Relaxed structures: ScVO4

In ScVO4, every Sc atom was replaced by Y or Lu. Each began in the structure of ScVO4, and the atoms and the lattice relaxed within its symmetry.

ScVO4 (I41/a), relaxed in mBEEF (VASP):
{"group": "I4_1/a", "origin": 2, "cell": {"a": 4.884, "c": 10.704}, "sites": [["O", "16f", 0.1585, 0.4894, 0.7933], ["Sc", "4b", 0, 0.25, 0.625], ["V", "4a", 0, 0.25, 0.125]]}

YVO4 (I41/a), relaxed in mBEEF (VASP):
{"group": "I4_1/a", "origin": 2, "cell": {"a": 5.048, "c": 11.285}, "sites": [["O", "16f", 0.1433, 0.4963, 0.7956], ["V", "4a", 0, 0.25, 0.125], ["Y", "4b", 0, 0.25, 0.625]]}

LuVO4 (I41/a), relaxed in mBEEF (VASP):
{"group": "I4_1/a", "origin": 2, "cell": {"a": 4.985, "c": 11.05}, "sites": [["Lu", "4b", 0, 0.25, 0.625], ["O", "16f", 0.1489, 0.4934, 0.7945], ["V", "4a", 0, 0.25, 0.125]]}

LuVO4 (I41/a), held on the lattice of ScVO4, relaxed in r2SCAN (our DFT code):
{"group": "I4_1/a", "origin": 2, "cell": {"a": 4.851, "c": 10.619}, "sites": [["Lu", "4b", 0, 0.25, 0.625], ["O", "16f", 0.1571, 0.4948, 0.7909], ["V", "4a", 0, 0.25, 0.125]]}

LuVO4 (I41/a), held on the lattice of ScVO4, relaxed in PBEsol (our DFT code):
{"group": "I4_1/a", "origin": 2, "cell": {"a": 4.837, "c": 10.547}, "sites": [["Lu", "4b", 0, 0.25, 0.625], ["O", "16f", 0.1584, 0.4946, 0.7902], ["V", "4a", 0, 0.25, 0.125]]}

LuVO4 (I41/a), held on the lattice of ScVO4, relaxed in mBEEF (VASP):
{"group": "I4_1/a", "origin": 2, "cell": {"a": 4.884, "c": 10.705}, "sites": [["Lu", "4b", 0, 0.25, 0.625], ["O", "16f", 0.1548, 0.4947, 0.792], ["V", "4a", 0, 0.25, 0.125]]}
